Computed properties of Nb2TiSnS8 (P-1)

Nb2TiSnS8 was derived from NbSnS4 (C2/m; itself made from SnS2 by substitution) by replacing 50% of the Sn by Ti in an ordered pattern.

Structure relaxed by r2SCAN+D3(BJ) in our DFT code. Relaxed separately: the hybrid HSE06+D3(BJ) (our DFT code).

Computing times, on virtual CPUs of a shared AMD EPYC server
Method | k-points | One run
r2SCAN+D3(BJ) (our DFT code) | 5×5×5 | 85 s on 1 CPU
r2SCAN (VASP) | 5×5×5 | not given
HISS (our DFT code) | 5×5×5 | 76 s on 6 CPUs
HSE06+D3(BJ) (our DFT code) | 5×5×5 | 85 s on 4 CPUs
One run is the wall time to compute the 12-atom cell from scratch, at fixed geometry with those k-points, plus any analysis of its bands, orbitals and charges, which differs between methods.

The formation energy's elemental references include the S8 molecule. HSE06+D3(BJ) (our DFT code): In tests on layered crystals, this functional made a layer's own lattice about 1% too small, and put the layers about 3% too close. HSE06+D3(BJ) tends to make a metal's bands too wide and its moments too large, so a GGA is often nearer to measurement. The density of states is a broadened average over interpolated bands, and can be 20% or more from the value at the Fermi level itself.

data_Nb2TiSnS8
_symmetry_space_group_name_H-M 'P-1'
_symmetry_Int_Tables_number 2
_cell_length_a 6.73
_cell_length_b 6.763
_cell_length_c 7.028
_cell_angle_alpha 105.09
_cell_angle_beta 105.11
_cell_angle_gamma 116.49
loop_
_atom_site_label
_atom_site_fract_x
_atom_site_fract_y
_atom_site_fract_z
S1 0.0501 0.2969 0.3241
S2 0.0502 0.2969 0.8496
S3 0.4698 0.2179 0.6718
S4 0.455 0.206 0.1651
Nb1 0.5 0.5 0
Nb2 0.5 0.5 0.5
Ti1 0 0 0
Sn1 0 0 0.5

Formation energy (eV/atom): r2SCAN+D3(BJ) gives −1.105, HSE06+D3(BJ) gives −1.065
Volume per atom (Å³): r2SCAN+D3(BJ) gives 20.73, HSE06+D3(BJ) gives 19.35
Density of states within 0.4 eV of E_F (states/eV per atom): r2SCAN+D3(BJ) gives 0.42, HSE06+D3(BJ) gives 0.34

It has no band gap in r2SCAN+D3(BJ), and the states at the Fermi level are mainly Nb d and Ti d. It has none in HISS or HSE06+D3(BJ) either. VdW-DF2 in the program VASP disagrees on the volume per atom, giving 23.34 Å³. Local-orbital vdW-DF in the program SIESTA disagrees on the volume per atom, giving 23.18 Å³.

At 0 K, r2SCAN+D3(BJ) finds no imaginary vibration at the zone centre, though rVV10 in our DFT code finds it unstable, with imaginary vibration at the zone centre (down to 66i cm⁻¹).